Relaxed structures: Ni7Ag

The amount of Co in Ni7Ag was varied, by putting it in place of one Ni atom (next to 2 Ag and 10 Ni) in cells of 32 and 8 atoms. In each cell the atoms and the lattice relaxed.

Co substituting for Ni (next to 2 Ag and 10 Ni) in Ni7Ag (Fm-3m), 3.57% Co, spin-polarized, relaxed in PBEsol (VASP):
{"group": "Cmmm", "cell": {"a": 10.035, "b": 10.035, "c": 7.096}, "sites": [["Ag", "4h", 0.2496, 0, 0.5], ["Ag", "4i", 0, 0.2508, 0], ["Co", "2a", 0, 0, 0], ["Ni", "2b", 0, 0.5, 0], ["Ni", "2c", 0, 0.5, 0.5], ["Ni", "2d", 0, 0, 0.5], ["Ni", "4e", 0.25, 0.25, 0], ["Ni", "4f", 0.25, 0.25, 0.5], ["Ni", "4g", 0.2492, 0, 0], ["Ni", "4j", 0, 0.2497, 0.5], ["Ni", "16r", 0.1245, 0.1246, 0.2489], ["Ni", "16r", 0.1253, 0.375, 0.2503]]}

Co substituting for Ni (next to 2 Ag and 10 Ni) in Ni7Ag (Fm-3m), 14.3% Co, spin-polarized, relaxed in PBEsol (VASP):
8
Lattice="0.0041 3.5532 3.539 3.5532 0.0041 3.539 3.5573 3.5573 0" pbc="T T T"
Ag 0 0 0
Co 1.779 1.779 0
Ni 1.777 0.002 1.77
Ni 0.002 1.777 1.77
Ni 3.555 1.781 1.77
Ni 1.781 3.555 1.77
Ni 1.779 1.779 3.539
Ni 3.557 3.557 3.539
